Relaxed structures: MgZnO2

In MgZnO2, one Zn atom in 6 (site 1 of 3) was replaced by Li or Ga. All runs used one cell of 24 atoms, in which the atoms and the lattice relaxed.

MgZnO2 (Pm), relaxed in PBE (VASP):
{"group": "Pm", "cell": {"a": 5.259, "b": 3.04, "c": 7.426, "beta": 90.02}, "sites": [["Mg", "1a", 0.0002, 0, 0.0005], ["Mg", "1a", 0.6663, 0, 0.3311], ["Mg", "1b", 0.167, 0.5, 0.3347], ["O", "1a", 0.3288, 0, 0.1718], ["O", "1a", 0.6697, 0, 0.8349], ["O", "1a", 0, 0, 0.4934], ["O", "1b", 0.163, 0.5, 0.8376], ["O", "1b", 0.5003, 0.5, 0.493], ["O", "1b", 0.838, 0.5, 0.1687], ["Zn", "1a", 0.334, 0, 0.6675], ["Zn", "1b", 0.5, 0.5, 0.0032], ["Zn", "1b", 0.8326, 0.5, 0.6634]]}

Li substituting for Zn (site 1 of 3) in MgZnO2 (Pm), 1 in 6, spin-polarized, relaxed in PBE (VASP):
24
Lattice="-5.2371 3.0215 -0.0051 5.2371 3.0215 0.0051 -0.0071 3.0215 -7.3964" pbc="T T T"
Mg -0.004 3.015 -7.375
Zn -2.635 4.532 -7.357
Mg -0.004 6.049 -7.375
Li 2.625 4.532 -7.333
O -0.854 4.532 -6.159
O -3.516 6.023 -6.134
O 1.721 6.063 -6.129
O -0.841 7.554 -6.138
Mg 3.481 6.023 -4.979
Mg -1.756 6.063 -4.984
Mg 0.892 4.532 -4.946
Mg 0.868 7.554 -4.94
O -0.005 3.037 -3.736
O -2.606 4.532 -3.743
O 2.618 4.532 -3.737
O -0.005 6.028 -3.736
Zn -0.895 4.532 -2.478
Zn 4.358 4.532 -2.475
Zn -3.486 3.046 -2.437
Zn 1.751 2.997 -2.432
O 0.814 1.511 -1.236
O -1.729 3.003 -1.24
O 3.508 3.04 -1.235
O 0.84 4.532 -1.207

Ga substituting for Zn (site 1 of 3) in MgZnO2 (Pm), 1 in 6, relaxed in PBE (VASP):
24
Lattice="-5.2854 3.0611 0.0034 5.2854 3.0611 -0.0034 0.0049 3.0611 -7.486" pbc="T T T"
Zn -2.627 4.592 -7.481
Ga 2.643 4.592 -7.479
O -0.852 4.592 -6.219
O 1.759 6.086 -6.221
O -3.526 6.158 -6.218
O -0.883 7.653 -6.241
Mg -1.756 3.073 -4.995
Mg -4.393 4.592 -4.969
Mg 0.877 4.592 -4.975
Mg -1.756 6.111 -4.995
O 0.009 3.058 -3.813
O -2.642 4.592 -3.808
O 2.648 4.592 -3.806
O 0.009 6.125 -3.813
Zn 4.402 4.592 -2.55
Zn 1.761 3.076 -2.507
Zn -0.871 4.592 -2.532
Zn 1.761 6.108 -2.507
O 0.912 1.531 -1.153
O 3.507 2.999 -1.172
O -1.778 3.123 -1.169
O 0.859 4.592 -1.209
Mg -0.001 0.002 0
Mg -0.001 3.059 0
